Crystal record: Ca2TiMn2O8 (C2/m)

Ca2TiMn2O8 was derived from Ca2Mn3O8 (C2/m) by replacing 33.3% of the Mn by Ti in an ordered pattern.

Structure relaxed by PBEsol in our DFT code. Also run on that structure: the hybrid HSE06 (our DFT code) and PBE+U (VASP; U = 4.2 eV on Ti d, U = 4.5 eV on Mn d).

Computing times, on virtual CPUs of a shared Intel Xeon (Granite Rapids) server
Method | k-points | One run
PBEsol (our DFT code) | 5×5×5 | 65 s on 1 CPU
PBE+U (VASP) | 5×5×5 | not given
r2SCAN (our DFT code) | 5×5×5 | 4.2 min on 2 CPUs
HSE06 (our DFT code) | 3×3×3 | 6.6 min on 2 CPUs
One run is the wall time to compute the 13-atom cell from scratch, at fixed geometry with those k-points, plus any analysis of its bands, orbitals and charges, which differs between methods.

The formation energy's elemental references include antiferromagnetic fcc Mn. Bulk Ca2TiMn2O8 was computed with parallel spins. At its relaxed geometry under PBEsol, the lower of two antiparallel starts ends within 15 meV per magnetic atom, so the true order is left open.

data_Ca2TiMn2O8
_symmetry_space_group_name_H-M 'C2/m'
_symmetry_Int_Tables_number 12
_cell_length_a 10.994
_cell_length_b 5.815
_cell_length_c 5.008
_cell_angle_alpha 90
_cell_angle_beta 109.6
_cell_angle_gamma 90
loop_
_atom_site_label
_atom_site_fract_x
_atom_site_fract_y
_atom_site_fract_z
O1 0.4003 0 0.0527
O2 0.9017 0 0.0913
O3 0.1027 0.2277 0.3851
Ca1 0.2739 0 0.3324
Ti1 0 0 0.5
Mn1 0 0.2604 0

Property | PBEsol | HSE06 | PBE+U
Band gap (eV) | 0.99 | 3.61 | 1.71
Formation energy (eV/atom) | −2.570 | n/a | n/a
Spin moment per atom (μB) | 0.46 | 0.46 | 0.46
Volume per atom (Å³) | 11.60 | n/a | n/a
Bulk modulus (GPa) | 143 | n/a | n/a

In PBEsol the valence edge is mainly Mn d and O p; the conduction edge is mainly Mn d.

At 0 K, PBEsol finds no imaginary vibration at the zone centre. Its PBEsol energy of mixing from Ca2Mn3O8 and Ca2Ti3O8 in the C2/m structure is +21 meV/atom.